Crystal record: K2Hg3Ge2Se8 (C2)

This crystal was built from K2Hg3Ge2S8 (C2) by replacing S by Se.

How was it computed?
PBE: plane-wave DFT (VASP), gave the structure
HSE06@PBE: hybrid DFT (GPAW), at the PBE geometry
PET-OMat-S: machine-learned potential, relaxed for itself

Computing times, on virtual CPUs of a shared server
Method | k-points | One run
PBE (VASP) | 4×4×3 | not given
r2SCAN+D3(BJ) (VASP) | 4×4×3 | not given
HSE06@PBE (GPAW) | 2×2×2 | 3.3 min on 4 CPUs
PET-OMat-S | n/a | under 1 s on 1 CPU
One run is the wall time to compute the 15-atom cell from scratch, at fixed geometry with those k-points, plus any analysis of its bands, orbitals and charges, which differs between methods.

Spin-orbit coupling is left out of the properties listed below, though the crystal holds Hg.

Where are the atoms?
The crystal is monoclinic (C2). Its primitive cell in fractional coordinates:
a, b, c = 6.85, 6.85, 10.273 Å; α, β, γ = 92.76°, 92.76°, 83.02°
Se 0.2786 0.2457 0.9265
Se 0.7543 0.7214 0.0735
Se 0.847 0.2271 0.2556
Se 0.7729 0.153 0.7444
Se 0.3865 0.7643 0.7432
Se 0.2683 0.2408 0.5415
Se 0.7592 0.7317 0.4585
Se 0.2357 0.6135 0.2568
K 0.9319 0.6213 0.7629
K 0.3787 0.0681 0.2371
Ge 0.8947 0.5698 0.2713
Ge 0.4302 0.1053 0.7287
Hg 0.5157 0.4843 0
Hg 0.842 0.158 0.5
Hg 0.3683 0.6317 0.5

What does the calculation predict?
Property | Method and value
Band gap (eV) | PBE gives 1.02, HSE06@PBE gives 1.71
Formation energy (eV/atom) | PBE gives −0.508, PET-OMat-S gives −0.508
Volume per atom (Å³) | PBE gives 31.83, PET-OMat-S gives 31.80
Bulk modulus (GPa) | PET-OMat-S gives 14

In PBE the gap is indirect; the valence edge is mainly Se p. Local-orbital PBE+D3(BJ) in the program CP2K disagrees on the volume per atom, giving 29.16 Å³.

What is known of its stability?
At 0 K, PET-OMat-S finds no imaginary vibration in a supercell of 60 atoms.